Computed properties of Sc5Ag4Sn (P4/mmm)

This crystal was derived from Sc5Ag4In (P4/mmm) by replacing In by Sn.

Method
We optimised the atoms and lattice with plane-wave r2SCAN in VASP, keeping the symmetry. For comparison we relaxed it with PBEsol (VASP), the machine-learned potential MACE-MPA-0 and r2SCAN-L (VASP).

Computing times, on virtual CPUs of a shared AMD EPYC server
Method | k-points | One run
r2SCAN (VASP) | 9×9×2 | not given
r2SCAN (GPAW) | 9×9×2 | 3.8 min on 8 CPUs
PBEsol (VASP) | 9×9×2 | not given
MS2 (VASP) | 9×9×2 | not given
r2SCAN-L (VASP) | 9×9×2 | not given
MACE-MPA-0 | n/a | under 1 s on 1 CPU
One run is the wall time to compute the 10-atom cell from scratch, at fixed geometry with those k-points, plus any analysis of its bands, orbitals and charges, which differs between methods.

r2SCAN-L is an orbital-free form of r2SCAN, which takes the density's Laplacian in place of the kinetic energy density. The density of states is a broadened average over interpolated bands, and can be 20% or more from the value at the Fermi level itself.

Structure
The crystal is tetragonal (P4/mmm). Its primitive cell in extended XYZ format, in Å:
10
Lattice="-3.4478 0 0 0 -3.4478 0 0 0 17.2764" pbc="T T T"
Sc 0 0 0
Sc 0 0 3.374
Sc 0 0 13.902
Sc 0 0 6.735
Sc 0 0 10.541
Ag -1.724 -1.724 1.67
Ag -1.724 -1.724 15.606
Ag -1.724 -1.724 5.025
Ag -1.724 -1.724 12.251
Sn -1.724 -1.724 8.638

Properties
Method | Formation energy (eV/atom) | Volume per atom (Å³) | Bulk modulus (GPa) | Density of states at E_F (states/eV per atom)
r2SCAN | −0.349 | 20.54 | n/a | 0.78
PBEsol | −0.367 | 19.88 | n/a | 0.91
MACE-MPA-0 | −0.342 | 20.82 | 64 | n/a
r2SCAN-L | −0.277 | 20.60 | n/a | 0.90

It has no band gap in r2SCAN, and the states at the Fermi level are mainly Sc d. mBEEF in the program VASP has no result, as its relaxation didn't settle in 14 steps.

Stability
At 0 K, MACE-MPA-0 finds no imaginary vibration in a supercell of 40 atoms.